Relaxed structures: Ta2VMoC2

In Ta2VMoC2, every V atom was replaced by Ti, Zr or Nb. Each began in the structure of Ta2VMoC2, and the atoms and the lattice relaxed within its symmetry.

Ta2TiMoC2 (P3m1), relaxed in PBEsol (VASP):
{"group": "P3m1", "cell": {"a": 3.056, "c": 9.642}, "sites": [["C", "1c", "2/3", "1/3", 0.0019], ["C", "1c", "2/3", "1/3", 0.4982], ["Mo", "1b", "1/3", "2/3", 0.3766], ["Ta", "1a", 0, 0, 0.1322], ["Ta", "1b", "1/3", "2/3", 0.8713], ["Ti", "1a", 0, 0, 0.6198]]}

Ta2ZrMoC2 (P3m1), relaxed in PBEsol (VASP):
{"group": "P3m1", "cell": {"a": 3.113, "c": 9.904}, "sites": [["C", "1c", "2/3", "1/3", 0.0083], ["C", "1c", "2/3", "1/3", 0.4836], ["Mo", "1b", "1/3", "2/3", 0.3695], ["Ta", "1a", 0, 0, 0.1331], ["Ta", "1b", "1/3", "2/3", 0.8831], ["Zr", "1a", 0, 0, 0.6224]]}

Ta2NbMoC2 (P3m1), relaxed in PBEsol (VASP):
{"group": "P3m1", "cell": {"a": 3.089, "c": 9.666}, "sites": [["C", "1c", "2/3", "1/3", 0.0035], ["C", "1c", "2/3", "1/3", 0.493], ["Mo", "1b", "1/3", "2/3", 0.3756], ["Nb", "1a", 0, 0, 0.6207], ["Ta", "1a", 0, 0, 0.1322], ["Ta", "1b", "1/3", "2/3", 0.8749]]}

Ta2ZrMoC2 (P3m1), held on the lattice of Ta2VMoC2, relaxed in r2SCAN (VASP):
{"group": "P3m1", "cell": {"a": 3.055, "c": 9.485}, "sites": [["C", "1c", "2/3", "1/3", 0.0074], ["C", "1c", "2/3", "1/3", 0.4851], ["Mo", "1b", "1/3", "2/3", 0.3675], ["Ta", "1a", 0, 0, 0.1351], ["Ta", "1b", "1/3", "2/3", 0.8782], ["Zr", "1a", 0, 0, 0.6267]]}

Ta2ZrMoC2 (P3m1), held on the lattice of Ta2VMoC2, relaxed in PBEsol (VASP):
{"group": "P3m1", "cell": {"a": 3.037, "c": 9.437}, "sites": [["C", "1c", "2/3", "1/3", 0.007], ["C", "1c", "2/3", "1/3", 0.4853], ["Mo", "1b", "1/3", "2/3", 0.368], ["Ta", "1a", 0, 0, 0.1351], ["Ta", "1b", "1/3", "2/3", 0.8782], ["Zr", "1a", 0, 0, 0.6264]]}
